Relaxed structures: Ti2MoWCN

Biaxial strain was applied to Ti2MoWCN in the (001) plane. Positive strain is tensile. Indices refer to the conventional cell of the ordered crystal (Imm2). The atoms and the rest of the lattice relaxed, so that the only stress is the imposed one.

Ti2MoWCN (Imm2), relaxed in PBE (Quantum ESPRESSO):
{"group": "Imm2", "cell": {"a": 4.196, "b": 4.277, "c": 8.47}, "sites": [["C", "2b", 0, 0.5, 0.9983], ["Mo", "2b", 0, 0.5, 0.7553], ["N", "2a", 0, 0, 0.7521], ["Ti", "2a", 0, 0, 0.9907], ["Ti", "2b", 0, 0.5, 0.2421], ["W", "2a", 0, 0, 0.5116]]}

Ti2MoWCN (Imm2), relaxed in rSCAN (GPAW):
{"group": "Imm2", "cell": {"a": 4.175, "b": 4.275, "c": 8.418}, "sites": [["C", "2b", 0, 0.5, 0.9978], ["Mo", "2b", 0, 0.5, 0.7532], ["N", "2a", 0, 0, 0.7524], ["Ti", "2a", 0, 0, 0.9916], ["Ti", "2b", 0, 0.5, 0.2426], ["W", "2a", 0, 0, 0.5124]]}

Ti2MoWCN (Imm2), relaxed in optB88-vdW (CP2K):
{"group": "Imm2", "cell": {"a": 4.195, "b": 4.308, "c": 8.412}, "sites": [["C", "2b", 0, 0.5, 0.9988], ["Mo", "2b", 0, 0.5, 0.7506], ["N", "2a", 0, 0, 0.7521], ["Ti", "2a", 0, 0, 0.9936], ["Ti", "2b", 0, 0.5, 0.2447], ["W", "2a", 0, 0, 0.5102]]}

Ti2MoWCN (Imm2), +0.5% biaxial strain in the (001) plane, relaxed in PBE (Quantum ESPRESSO):
{"group": "Imm2", "cell": {"a": 4.217, "b": 4.298, "c": 8.43}, "sites": [["C", "2a", 0, 0, 0.9984], ["Mo", "2a", 0, 0, 0.7545], ["N", "2b", 0, 0.5, 0.7522], ["Ti", "2a", 0, 0, 0.2427], ["Ti", "2b", 0, 0.5, 0.9913], ["W", "2b", 0, 0.5, 0.5108]]}

Ti2MoWCN (Imm2), +0.5% biaxial strain in the (001) plane, relaxed in optB88-vdW (CP2K):
{"group": "Imm2", "cell": {"a": 4.216, "b": 4.33, "c": 8.363}, "sites": [["C", "2b", 0, 0.5, 0.9988], ["Mo", "2b", 0, 0.5, 0.7497], ["N", "2a", 0, 0, 0.7521], ["Ti", "2a", 0, 0, 0.9946], ["Ti", "2b", 0, 0.5, 0.2456], ["W", "2a", 0, 0, 0.5092]]}

Ti2MoWCN (Imm2), +1% biaxial strain in the (001) plane, relaxed in PBE (Quantum ESPRESSO):
{"group": "Imm2", "cell": {"a": 4.238, "b": 4.32, "c": 8.386}, "sites": [["C", "2a", 0, 0, 0.9985], ["Mo", "2a", 0, 0, 0.7537], ["N", "2b", 0, 0.5, 0.7522], ["Ti", "2a", 0, 0, 0.2435], ["Ti", "2b", 0, 0.5, 0.9921], ["W", "2b", 0, 0.5, 0.51]]}

Ti2MoWCN (Imm2), +1% biaxial strain in the (001) plane, relaxed in optB88-vdW (CP2K):
{"group": "Imm2", "cell": {"a": 4.237, "b": 4.351, "c": 8.312}, "sites": [["C", "2a", 0, 0, 0.9989], ["Mo", "2a", 0, 0, 0.7486], ["N", "2b", 0, 0.5, 0.7521], ["Ti", "2a", 0, 0, 0.2466], ["Ti", "2b", 0, 0.5, 0.9957], ["W", "2b", 0, 0.5, 0.508]]}

Ti2MoWCN (Imm2), +1.5% biaxial strain in the (001) plane, relaxed in PBE (Quantum ESPRESSO):
{"group": "Imm2", "cell": {"a": 4.259, "b": 4.341, "c": 8.335}, "sites": [["C", "2a", 0, 0, 0.9985], ["Mo", "2a", 0, 0, 0.7525], ["N", "2b", 0, 0.5, 0.7523], ["Ti", "2a", 0, 0, 0.2446], ["Ti", "2b", 0, 0.5, 0.9932], ["W", "2b", 0, 0.5, 0.5089]]}

Ti2MoWCN (Imm2), +1.5% biaxial strain in the (001) plane, relaxed in rSCAN (GPAW):
{"group": "Imm2", "cell": {"a": 4.238, "b": 4.339, "c": 8.271}, "sites": [["C", "2b", 0, 0.5, 0.998], ["Mo", "2b", 0, 0.5, 0.7504], ["N", "2a", 0, 0, 0.7526], ["Ti", "2a", 0, 0, 0.9945], ["Ti", "2b", 0, 0.5, 0.2454], ["W", "2a", 0, 0, 0.5091]]}

Ti2MoWCN (Imm2), +1.5% biaxial strain in the (001) plane, relaxed in optB88-vdW (CP2K):
{"group": "Imm2", "cell": {"a": 4.258, "b": 4.373, "c": 8.256}, "sites": [["C", "2a", 0, 0, 0.9989], ["Mo", "2a", 0, 0, 0.7474], ["N", "2b", 0, 0.5, 0.7522], ["Ti", "2a", 0, 0, 0.2478], ["Ti", "2b", 0, 0.5, 0.997], ["W", "2b", 0, 0.5, 0.5067]]}

Ti2MoWCN (Imm2), +1.5% biaxial strain in the (001) plane, other dimensions held, relaxed in PBE (Quantum ESPRESSO):
{"group": "Imm2", "cell": {"a": 4.259, "b": 4.341, "c": 8.47}, "sites": [["C", "2a", 0, 0, 0.9983], ["Mo", "2a", 0, 0, 0.7558], ["N", "2b", 0, 0.5, 0.752], ["Ti", "2a", 0, 0, 0.2417], ["Ti", "2b", 0, 0.5, 0.9901], ["W", "2b", 0, 0.5, 0.5121]]}

Ti2MoWCN (Imm2), +1.5% biaxial strain in the (001) plane, other dimensions held, relaxed in optB88-vdW (CP2K):
{"group": "Imm2", "cell": {"a": 4.258, "b": 4.373, "c": 8.412}, "sites": [["C", "2b", 0, 0.5, 0.9988], ["Mo", "2b", 0, 0.5, 0.7513], ["N", "2a", 0, 0, 0.7519], ["Ti", "2a", 0, 0, 0.993], ["Ti", "2b", 0, 0.5, 0.2442], ["W", "2a", 0, 0, 0.5108]]}
